Relaxed structures: Bi2S3

In Bi2S3, every S atom was replaced by O, Se or Te. Each began in the structure of Bi2S3, and the atoms and the lattice relaxed within its symmetry.

Bi2S3 (R-3c), relaxed in r2SCAN:
{"group": "R-3c", "cell": {"a": 7.172, "c": 18.737}, "sites": [["Bi", "12c", 0, 0, 0.1504], ["S", "18e", 0, 0.2912, 0.25]]}

Bi2O3 (R-3c), relaxed in r2SCAN+D4:
{"group": "R-3c", "cell": {"a": 6.346, "c": 13.684}, "sites": [["Bi", "12c", 0, 0, 0.1341], ["O", "18e", 0, 0.25, 0.75]]}

Bi2Se3 (R-3c), relaxed in r2SCAN+D4:
{"group": "R-3c", "cell": {"a": 7.402, "c": 19.632}, "sites": [["Bi", "12c", 0, 0, 0.1515], ["Se", "18e", 0, 0.2974, 0.25]]}

Bi2Te3 (R-3c), relaxed in r2SCAN+D4:
{"group": "R-3c", "cell": {"a": 7.873, "c": 21.177}, "sites": [["Bi", "12c", 0, 0, 0.1539], ["Te", "18e", 0, 0.3034, 0.75]]}

Bi2Se3 (R-3c), held on the lattice of Bi2S3, relaxed in r2SCAN:
{"group": "R-3c", "cell": {"a": 7.174, "c": 18.733}, "sites": [["Bi", "12c", 0, 0, 0.1479], ["Se", "18e", 0, 0.3003, 0.75]]}

Bi2Se3 (R-3c), held on the lattice of Bi2S3, relaxed in PBEsol:
{"group": "R-3c", "cell": {"a": 7.122, "c": 18.561}, "sites": [["Bi", "12c", 0, 0, 0.1465], ["Se", "18e", 0, 0.2969, 0.75]]}

Bi2Se3 (R-3c), held on the lattice of Bi2S3, relaxed in r2SCAN+D4:
{"group": "R-3c", "cell": {"a": 7.136, "c": 18.667}, "sites": [["Bi", "12c", 0, 0, 0.1479], ["Se", "18e", 0, 0.3011, 0.25]]}
